Relaxed structures: MgPd2Zn

In MgPd2Zn, every Mg atom was replaced by Li, Ag or Cd. Each began in the structure of MgPd2Zn, and the atoms and the lattice relaxed within its symmetry.

MgPd2Zn (Fm-3m), unstable to distortion according to a learned potential, relaxed in optB88-vdW (VASP):
{"group": "Fm-3m", "cell": {"a": 6.222}, "sites": [["Mg", "4a", 0, 0, 0], ["Pd", "8c", 0.25, 0.25, 0.25], ["Zn", "4b", 0, 0, 0.5]]}

MgPd2Zn (Fm-3m), unstable to distortion according to a learned potential, relaxed in rMS-RPBEl (VASP):
{"group": "Fm-3m", "cell": {"a": 6.191}, "sites": [["Mg", "4a", 0, 0, 0], ["Pd", "8c", 0.25, 0.25, 0.25], ["Zn", "4b", 0, 0, 0.5]]}

MgPd2Zn (Fm-3m), unstable to distortion according to a learned potential, relaxed in HSE06 (our DFT code):
{"group": "Fm-3m", "cell": {"a": 6.201}, "sites": [["Mg", "4a", 0, 0, 0], ["Pd", "8c", 0.25, 0.25, 0.25], ["Zn", "4b", 0, 0, 0.5]]}

MgPd2Zn (Fm-3m), unstable to distortion according to a learned potential, relaxed in HSEsol (our DFT code):
{"group": "Fm-3m", "cell": {"a": 6.134}, "sites": [["Mg", "4a", 0, 0, 0], ["Pd", "8c", 0.25, 0.25, 0.25], ["Zn", "4b", 0, 0, 0.5]]}

LiPd2Zn (Fm-3m), relaxed in r2SCAN (our DFT code):
{"group": "Fm-3m", "cell": {"a": 5.983}, "sites": [["Li", "4a", 0, 0, 0], ["Pd", "8c", 0.25, 0.25, 0.25], ["Zn", "4b", 0, 0, 0.5]]}

LiPd2Zn (Fm-3m), relaxed in PBEsol (our DFT code):
{"group": "Fm-3m", "cell": {"a": 5.948}, "sites": [["Li", "4a", 0, 0, 0], ["Pd", "8c", 0.25, 0.25, 0.25], ["Zn", "4b", 0, 0, 0.5]]}

LiPd2Zn (Fm-3m), relaxed in optB88-vdW (VASP):
{"group": "Fm-3m", "cell": {"a": 6.045}, "sites": [["Li", "4a", 0, 0, 0], ["Pd", "8c", 0.25, 0.25, 0.25], ["Zn", "4b", 0, 0, 0.5]]}

LiPd2Zn (Fm-3m), relaxed in rMS-RPBEl (VASP):
{"group": "Fm-3m", "cell": {"a": 5.997}, "sites": [["Li", "4a", 0, 0, 0], ["Pd", "8c", 0.25, 0.25, 0.25], ["Zn", "4b", 0, 0, 0.5]]}

LiPd2Zn (Fm-3m), relaxed in HSE06 (our DFT code):
{"group": "Fm-3m", "cell": {"a": 6.017}, "sites": [["Li", "4a", 0, 0, 0], ["Pd", "8c", 0.25, 0.25, 0.25], ["Zn", "4b", 0, 0, 0.5]]}

LiPd2Zn (Fm-3m), relaxed in HSEsol (our DFT code):
{"group": "Fm-3m", "cell": {"a": 5.945}, "sites": [["Li", "4a", 0, 0, 0], ["Pd", "8c", 0.25, 0.25, 0.25], ["Zn", "4b", 0, 0, 0.5]]}

LiPd2Zn (Fm-3m), relaxed in LDA (SIESTA):
{"group": "Fm-3m", "cell": {"a": 5.872}, "sites": [["Li", "4a", 0, 0, 0], ["Pd", "8c", 0.25, 0.25, 0.25], ["Zn", "4b", 0, 0, 0.5]]}

AgPd2Zn (Fm-3m), relaxed in optB88-vdW (VASP):
{"group": "Fm-3m", "cell": {"a": 6.279}, "sites": [["Ag", "4a", 0, 0, 0], ["Pd", "8c", 0.25, 0.25, 0.25], ["Zn", "4b", 0, 0, 0.5]]}

AgPd2Zn (Fm-3m), relaxed in rMS-RPBEl (VASP):
{"group": "Fm-3m", "cell": {"a": 6.222}, "sites": [["Ag", "4a", 0, 0, 0], ["Pd", "8c", 0.25, 0.25, 0.25], ["Zn", "4b", 0, 0, 0.5]]}

AgPd2Zn (Fm-3m), relaxed in SCAN (GPAW):
{"group": "Fm-3m", "cell": {"a": 6.21}, "sites": [["Ag", "4a", 0, 0, 0], ["Pd", "8c", 0.25, 0.25, 0.25], ["Zn", "4b", 0, 0, 0.5]]}

AgPd2Zn (Fm-3m), relaxed in HSEsol (our DFT code):
{"group": "Fm-3m", "cell": {"a": 6.174}, "sites": [["Ag", "4a", 0, 0, 0], ["Pd", "8c", 0.25, 0.25, 0.25], ["Zn", "4b", 0, 0, 0.5]]}

CdPd2Zn (Fm-3m), unstable to distortion according to a learned potential, relaxed in PBEsol (our DFT code):
{"group": "Fm-3m", "cell": {"a": 6.242}, "sites": [["Cd", "4a", 0, 0, 0], ["Pd", "8c", 0.25, 0.25, 0.25], ["Zn", "4b", 0, 0, 0.5]]}

CdPd2Zn (Fm-3m), unstable to distortion according to a learned potential, relaxed in optB88-vdW (VASP):
{"group": "Fm-3m", "cell": {"a": 6.355}, "sites": [["Cd", "4a", 0, 0, 0], ["Pd", "8c", 0.25, 0.25, 0.25], ["Zn", "4b", 0, 0, 0.5]]}

CdPd2Zn (Fm-3m), unstable to distortion according to a learned potential, relaxed in rMS-RPBEl (VASP):
{"group": "Fm-3m", "cell": {"a": 6.305}, "sites": [["Cd", "4a", 0, 0, 0], ["Pd", "8c", 0.25, 0.25, 0.25], ["Zn", "4b", 0, 0, 0.5]]}

CdPd2Zn (Fm-3m), unstable to distortion according to a learned potential, relaxed in SCAN (GPAW):
{"group": "Fm-3m", "cell": {"a": 6.267}, "sites": [["Cd", "4a", 0, 0, 0], ["Pd", "8c", 0.25, 0.25, 0.25], ["Zn", "4b", 0, 0, 0.5]]}

CdPd2Zn (Fm-3m), unstable to distortion according to a learned potential, relaxed in HSE06 (our DFT code):
{"group": "Fm-3m", "cell": {"a": 6.317}, "sites": [["Cd", "4a", 0, 0, 0], ["Pd", "8c", 0.25, 0.25, 0.25], ["Zn", "4b", 0, 0, 0.5]]}

CdPd2Zn (Fm-3m), unstable to distortion according to a learned potential, relaxed in HSEsol (our DFT code):
{"group": "Fm-3m", "cell": {"a": 6.239}, "sites": [["Cd", "4a", 0, 0, 0], ["Pd", "8c", 0.25, 0.25, 0.25], ["Zn", "4b", 0, 0, 0.5]]}

CdPd2Zn (Fm-3m), unstable to distortion according to a learned potential, relaxed in LDA (SIESTA):
{"group": "Fm-3m", "cell": {"a": 6.176}, "sites": [["Cd", "4a", 0, 0, 0], ["Pd", "8c", 0.25, 0.25, 0.25], ["Zn", "4b", 0, 0, 0.5]]}

AgPd2Zn (Fm-3m), held on the lattice of MgPd2Zn, relaxed in r2SCAN (our DFT code):
{"group": "Fm-3m", "cell": {"a": 6.169}, "sites": [["Ag", "4a", 0, 0, 0], ["Pd", "8c", 0.25, 0.25, 0.25], ["Zn", "4b", 0, 0, 0.5]]}

AgPd2Zn (Fm-3m), held on the lattice of MgPd2Zn, relaxed in PBEsol (our DFT code):
{"group": "Fm-3m", "cell": {"a": 6.14}, "sites": [["Ag", "4a", 0, 0, 0], ["Pd", "8c", 0.25, 0.25, 0.25], ["Zn", "4b", 0, 0, 0.5]]}

AgPd2Zn (Fm-3m), held on the lattice of MgPd2Zn, relaxed in optB88-vdW (VASP):
{"group": "Fm-3m", "cell": {"a": 6.222}, "sites": [["Ag", "4a", 0, 0, 0], ["Pd", "8c", 0.25, 0.25, 0.25], ["Zn", "4b", 0, 0, 0.5]]}

AgPd2Zn (Fm-3m), held on the lattice of MgPd2Zn, relaxed in rMS-RPBEl (VASP):
{"group": "Fm-3m", "cell": {"a": 6.192}, "sites": [["Ag", "4a", 0, 0, 0], ["Pd", "8c", 0.25, 0.25, 0.25], ["Zn", "4b", 0, 0, 0.5]]}

AgPd2Zn (Fm-3m), held on the lattice of MgPd2Zn, relaxed in SCAN (GPAW):
{"group": "Fm-3m", "cell": {"a": 6.144}, "sites": [["Ag", "4a", 0, 0, 0], ["Pd", "8c", 0.25, 0.25, 0.25], ["Zn", "4b", 0, 0, 0.5]]}

AgPd2Zn (Fm-3m), held on the lattice of MgPd2Zn, relaxed in HSE06 (our DFT code):
{"group": "Fm-3m", "cell": {"a": 6.201}, "sites": [["Ag", "4a", 0, 0, 0], ["Pd", "8c", 0.25, 0.25, 0.25], ["Zn", "4b", 0, 0, 0.5]]}

AgPd2Zn (Fm-3m), held on the lattice of MgPd2Zn, relaxed in HSEsol (our DFT code):
{"group": "Fm-3m", "cell": {"a": 6.134}, "sites": [["Ag", "4a", 0, 0, 0], ["Pd", "8c", 0.25, 0.25, 0.25], ["Zn", "4b", 0, 0, 0.5]]}

AgPd2Zn (Fm-3m), held on the lattice of MgPd2Zn, relaxed in LDA (SIESTA):
{"group": "Fm-3m", "cell": {"a": 6.077}, "sites": [["Ag", "4a", 0, 0, 0], ["Pd", "8c", 0.25, 0.25, 0.25], ["Zn", "4b", 0, 0, 0.5]]}
